Relaxed structures: Al8C3Si3

In Al8C3Si3, every Si atom was replaced by Ge or Sn. Each began in the structure of Al8C3Si3, and the atoms and the lattice relaxed within its symmetry.

Al8C3Ge3 (C2/m), held on the lattice of Al8C3Si3, relaxed in PBEsol (Quantum ESPRESSO):
{"group": "C2/m", "cell": {"a": 19.829, "b": 3.298, "c": 6.733, "beta": 100.85}, "sites": [["Al", "4i", 0.0396, 0.5, 0.8698], ["Al", "4i", 0.0827, 0, 0.2954], ["Al", "4i", 0.1982, 0.5, 0.5194], ["Al", "4i", 0.2094, 0, 0.0963], ["C", "2a", 0, 0, 0], ["C", "4i", 0.1876, 0, 0.3643], ["Ge", "2d", 0, 0.5, 0.5], ["Ge", "4i", 0.158, 0.5, 0.8394]]}
